Ca2Mg3Pd2 (C2/m)

The starting structure is a calculated one from the Alexandria database (agm003311500).

Method
The geometry is from r2SCAN (our DFT code, 500 eV cutoff) under symmetry constraints. Values from the hybrid HSE06 (our DFT code) and PBEsol (our DFT code) follow a separate relaxation.

Computing times, on virtual CPUs of a shared Intel Xeon server
Method | k-points | One run
r2SCAN (our DFT code) | 9×9×5 | 3 min on 2 CPUs
PBEsol (our DFT code) | 9×9×5 | 2.3 min on 1 CPU
mBEEF (VASP) | 9×9×5 | not given
r2SCAN+rVV10 (our DFT code) | 9×9×5 | 3.1 min on 1 CPU
HSE06 (our DFT code) | 7×7×4 | 2.8 min on 4 CPUs
HISS (our DFT code) | 7×7×4 | 2.7 min on 4 CPUs
One run is the wall time to compute the 7-atom cell from scratch, at fixed geometry with those k-points, plus any analysis of its bands, orbitals and charges, which differs between methods.

HSE06 tends to make a metal's bands too wide and its moments too large, so a GGA is often nearer to measurement. The density of states is a broadened average over interpolated bands, and can be 20% or more from the value at the Fermi level itself. The k-mesh alone can make changes of about 3% in the density of states, so its trend here is hardly resolved.

Structure
The crystal is monoclinic (C2/m). Its primitive cell in JSON:
{"lattice_angstrom": [[-2.1463, -5.2919, -0.0116], [2.1463, -5.2919, -0.0116], [0.0, 3.083, 7.0288]], "species": ["Mg", "Mg", "Mg", "Ca", "Ca", "Pd", "Pd"], "fractional": [[0.0, 0.0, 0.0], [0.1395, 0.1395, 0.4386], [0.8605, 0.8605, 0.5614], [0.356, 0.356, 0.2119], [0.644, 0.644, 0.7881], [0.3604, 0.3604, 0.7949], [0.6396, 0.6396, 0.2051]]}

Properties
Formation energy (eV/atom): r2SCAN gives −0.523, HSE06 gives −0.590, PBEsol gives −0.506
Volume per atom (Å³): r2SCAN gives 22.79, HSE06 gives 23.19, PBEsol gives 22.26
Bulk modulus (GPa): HSE06 gives 46, PBEsol gives 51
Density of states at E_F (states/eV per atom): r2SCAN gives 0.48, HSE06 gives 0.40, PBEsol gives 0.50
Shear modulus (GPa): HSE06 gives 22, PBEsol gives 24
Debye temperature from elasticity (K): HSE06 gives 280, PBEsol gives 290

It has no band gap in r2SCAN. It has none in HSE06 or HISS either.

Stability
At 0 K, r2SCAN finds no imaginary vibration at the zone centre.